Relaxed structures: ScIn2GaN4

In ScIn2GaN4, every In atom was replaced by Al or Y. Each began in the structure of ScIn2GaN4, and the atoms and the lattice relaxed within its symmetry.

ScAl2GaN4 (R-3m), relaxed in LDA (VASP):
{"group": "R-3m", "cell": {"a": 2.957, "c": 28.858}, "sites": [["Al", "6c", 0, 0, 0.2514], ["Ga", "3a", 0, 0, 0], ["N", "6c", 0, 0, 0.1207], ["N", "6c", 0, 0, 0.3758], ["Sc", "3b", 0, 0, 0.5]]}

ScY2GaN4 (R-3m), held on the lattice of ScIn2GaN4, relaxed in LDA (VASP):
{"group": "R-3m", "cell": {"a": 3.172, "c": 30.785}, "sites": [["Ga", "3a", 0, 0, 0], ["N", "6c", 0, 0, 0.1264], ["N", "6c", 0, 0, 0.3695], ["Sc", "3b", 0, 0, 0.5], ["Y", "6c", 0, 0, 0.253]]}
